Na2Al2S3Te (C2)

The starting structure is a calculated one, made by putting other elements into a structure from the Materials Project or the Crystallography Open Database and relaxing it with the learned potential PET-OMat.

Method
The geometry is from r2SCAN (our DFT code, 500 eV cutoff) under symmetry constraints. Single-point runs followed with the hybrid HSE06 (our DFT code). Values from PBEsol (our DFT code) follow a separate relaxation.

Computing times, on virtual CPUs of a shared AMD EPYC server
Method | k-points | One run
r2SCAN (our DFT code) | 5×5×4 | 60 s on 1 CPU
PBEsol (our DFT code) | 5×5×4 | 31 s on 1 CPU
r2SCAN+D3(BJ) (GPAW) | 5×5×4 | not given
DD-PBE0 (VASP) | 3×3×2 | not given
HSE06 (our DFT code) | 3×3×2 | 37 s on 1 CPU
One run is the wall time to compute the 8-atom cell from scratch, at fixed geometry with those k-points, plus any analysis of its bands, orbitals and charges, which differs between methods. One run of DD-PBE0 (VASP) leaves out the run for its permittivity.

Spin-orbit coupling is left out of the properties listed below, though the crystal holds Te. The formation energy's elemental references include the S8 molecule.

Properties
Band gap (eV): r2SCAN gives 3.68, HSE06 gives 4.02, PBEsol gives 3.01
Formation energy (eV/atom): r2SCAN gives −1.278, PBEsol gives −1.065
Volume per atom (Å³): r2SCAN gives 24.93, PBEsol gives 24.57
Mean static permittivity: r2SCAN gives 7.6, PBEsol gives 8.4
Bulk modulus (GPa): PBEsol gives 32
Harmonic-mean electron mass (m_e): r2SCAN gives 0.318, PBEsol gives 0.266

In r2SCAN the valence edge is mainly Te p and S p.

Stability
At 0 K, r2SCAN finds no imaginary vibration at the zone centre.

Structure
data_Na2Al2S3Te
_symmetry_space_group_name_H-M 'C2'
_symmetry_Int_Tables_number 5
_cell_length_a 11.178
_cell_length_b 6.353
_cell_length_c 6.616
_cell_angle_alpha 90
_cell_angle_beta 121.88
_cell_angle_gamma 90
loop_
_atom_site_label
_atom_site_fract_x
_atom_site_fract_y
_atom_site_fract_z
Na1 0.3445 0.4987 0.1169
Al1 0.133 0.4475 0.3981
S1 0 0.2651 0.5
S2 0.2522 0.2017 0.3259
Te1 0 0.6614 0